Relaxed structures: PtAuAl4

One point defect at a time was put into PtAuAl4: Al vacancy; Au vacancy. The perfect cell has 24 atoms. Its lattice was held, and the atoms relaxed.

PtAuAl4 (P4/mmm), relaxed in MS-B86bl (VASP):
{"group": "P4/mmm", "cell": {"a": 4.221, "c": 5.989}, "sites": [["Al", "4i", 0, 0.5, 0.2409], ["Au", "1d", 0.5, 0.5, 0.5], ["Pt", "1a", 0, 0, 0]]}

A neutral Al vacancy in PtAuAl4 (P4/mmm), 24-atom cell, relaxed in r2SCAN (VASP):
23
Lattice="0 8.4136 0 -8.4136 0 0 4.2068 4.2068 5.9728" pbc="T T T"
Pt -4.207 4.204 0.005
Pt -4.207 8.416 0.005
Al -4.207 2.103 1.412
Al -6.33 4.196 1.43
Al -2.083 4.196 1.43
Al -4.207 6.31 1.448
Al -6.33 8.425 1.43
Al -2.083 8.425 1.43
Al 0 6.31 1.485
Au -6.303 6.31 2.993
Au -2.11 6.31 2.993
Au -6.288 10.517 3
Au -2.125 10.517 3
Al -2.074 4.227 4.531
Al 2.074 4.227 4.531
Al 0 6.31 4.533
Al -2.074 8.393 4.531
Al 2.074 8.393 4.531
Al -4.207 10.517 4.537
Al 0 10.517 4.539
Al -4.207 6.31 4.601
Pt -4.207 8.486 5.923
Pt -4.207 12.548 5.923

A neutral Al vacancy in PtAuAl4 (P4/mmm), 24-atom cell, relaxed in PBEsol (VASP):
23
Lattice="0 8.4065 0 -8.4065 0 0 4.2033 4.2033 5.9651" pbc="T T T"
Pt -4.203 4.201 0.008
Pt -4.203 8.409 0.008
Al -4.203 2.102 1.418
Al -6.332 4.187 1.43
Al -2.075 4.187 1.43
Al -4.203 6.305 1.449
Al -6.332 8.423 1.43
Al -2.075 8.423 1.43
Al 0 6.305 1.482
Au -6.296 6.305 2.99
Au -2.11 6.305 2.99
Au -6.292 10.508 2.992
Au -2.114 10.508 2.992
Al -2.074 4.22 4.522
Al 2.074 4.22 4.522
Al 0 6.305 4.527
Al -2.074 8.39 4.522
Al 2.074 8.39 4.522
Al -4.203 10.508 4.517
Al 0 10.508 4.527
Al -4.203 6.305 4.607
Pt -4.203 8.48 5.915
Pt -4.203 12.536 5.915

A neutral Al vacancy in PtAuAl4 (P4/mmm), 24-atom cell, relaxed in MS-B86bl (VASP):
23
Lattice="0 8.4424 0 -8.4424 0 0 4.2212 4.2212 5.9889" pbc="T T T"
Pt -4.221 4.219 0.007
Pt -4.221 8.444 0.007
Al -4.221 2.111 1.423
Al -6.359 4.204 1.436
Al -2.083 4.204 1.436
Al -6.359 8.459 1.436
Al -2.083 8.459 1.436
Al -4.221 6.332 1.456
Al 0 6.332 1.486
Au -6.324 6.332 3.002
Au -2.119 6.332 3.002
Au -6.316 10.553 3.005
Au -2.126 10.553 3.005
Al -2.084 4.237 4.54
Al 2.084 4.237 4.54
Al 0 6.332 4.545
Al -2.084 8.427 4.54
Al 2.084 8.427 4.54
Al -4.221 10.553 4.536
Al 0 10.553 4.546
Al -4.221 6.332 4.628
Pt -4.221 8.517 5.938
Pt -4.221 12.589 5.938

A neutral Au vacancy in PtAuAl4 (P4/mmm), 24-atom cell, relaxed in r2SCAN (VASP):
{"group": "I4/mmm", "cell": {"a": 8.414, "c": 11.946}, "sites": [["Al", "16n", 0, 0.2456, 0.3728], ["Al", "16n", 0, 0.2504, 0.1299], ["Au", "2a", 0, 0, 0], ["Au", "4c", 0, 0.5, 0], ["Pt", "8f", 0.25, 0.25, 0.25]]}

A neutral Au vacancy in PtAuAl4 (P4/mmm), 24-atom cell, relaxed in PBEsol (VASP):
{"group": "I4/mmm", "cell": {"a": 8.407, "c": 11.93}, "sites": [["Al", "16n", 0, 0.2435, 0.3741], ["Al", "16n", 0, 0.2506, 0.13], ["Au", "2a", 0, 0, 0], ["Au", "4c", 0, 0.5, 0], ["Pt", "8f", 0.25, 0.25, 0.25]]}

A neutral Au vacancy in PtAuAl4 (P4/mmm), 24-atom cell, relaxed in MS-B86bl (VASP):
{"group": "I4/mmm", "cell": {"a": 8.442, "c": 11.978}, "sites": [["Al", "16n", 0, 0.2434, 0.3741], ["Al", "16n", 0, 0.2507, 0.13], ["Au", "2a", 0, 0, 0], ["Au", "4c", 0, 0.5, 0], ["Pt", "8f", 0.25, 0.25, 0.25]]}
